Relaxed structures: VF2

In strained VF2, one F atom in 16 was replaced by H, C or O. All runs used one cell of 24 atoms, in which the atoms and the lattice normal to the strained plane relaxed.

VF2 (P42/mnm), under +0.5% of biaxial strain in the (001) plane, spin-polarized, relaxed in PBEsol (GPAW):
{"group": "P4_2/mnm", "cell": {"a": 4.756, "c": 3.23}, "sites": [["F", "4g", 0.1937, 0.1937, 0.5], ["V", "2a", 0, 0, 0]]}

H substituting for F in VF2 (P42/mnm), under +0.5% of biaxial strain in the (001) plane, 1 in 16, spin-polarized, relaxed in PBEsol (GPAW):
{"group": "Imm2", "cell": {"a": 6.727, "b": 12.761, "c": 6.727}, "sites": [["F", "2a", 0, 0, 0.2944], ["F", "2b", 0, 0.5, 0.3077], ["F", "2b", 0, 0.5, 0.6944], ["F", "4d", 0, 0.2455, 0.3105], ["F", "4d", 0, 0.247, 0.6967], ["F", "8e", 0.1949, 0.1247, 0.9986], ["F", "8e", 0.1949, 0.3753, 0.0015], ["H", "2a", 0, 0, 0.6885], ["V", "2a", 0, 0, 0.9761], ["V", "2b", 0, 0.5, 0.0011], ["V", "4d", 0, 0.1176, 0.5074], ["V", "4d", 0, 0.2492, 0.0032], ["V", "4d", 0, 0.3733, 0.5011]]}

C substituting for F in VF2 (P42/mnm), under +0.5% of biaxial strain in the (001) plane, 1 in 16, spin-polarized, relaxed in PBEsol (GPAW):
{"group": "Imm2", "cell": {"a": 6.727, "b": 12.636, "c": 6.727}, "sites": [["C", "2a", 0, 0, 0.7006], ["F", "2a", 0, 0, 0.2908], ["F", "2b", 0, 0.5, 0.3101], ["F", "2b", 0, 0.5, 0.698], ["F", "4d", 0, 0.2434, 0.6933], ["F", "4d", 0, 0.2502, 0.3061], ["F", "8e", 0.1949, 0.3743, 0.9874], ["F", "8e", 0.1961, 0.1242, 0.0134], ["V", "2a", 0, 0, 0.9719], ["V", "2b", 0, 0.5, 0.0026], ["V", "4d", 0, 0.1103, 0.5069], ["V", "4d", 0, 0.2486, 0.0007], ["V", "4d", 0, 0.3729, 0.5042]]}

O substituting for F in VF2 (P42/mnm), under +0.5% of biaxial strain in the (001) plane, 1 in 16, spin-polarized, relaxed in PBEsol (GPAW):
{"group": "Imm2", "cell": {"a": 6.727, "b": 12.769, "c": 6.727}, "sites": [["F", "2a", 0, 0, 0.2944], ["F", "2b", 0, 0.5, 0.3064], ["F", "2b", 0, 0.5, 0.6937], ["F", "4d", 0, 0.2461, 0.31], ["F", "4d", 0, 0.2479, 0.6974], ["F", "8e", 0.1947, 0.1243, 0.9992], ["F", "8e", 0.1956, 0.3748, 0.9993], ["O", "2a", 0, 0, 0.69], ["V", "2a", 0, 0, 0.9748], ["V", "2b", 0, 0.5, 0], ["V", "4d", 0, 0.1179, 0.512], ["V", "4d", 0, 0.2493, 0.0039], ["V", "4d", 0, 0.3735, 0.5002]]}
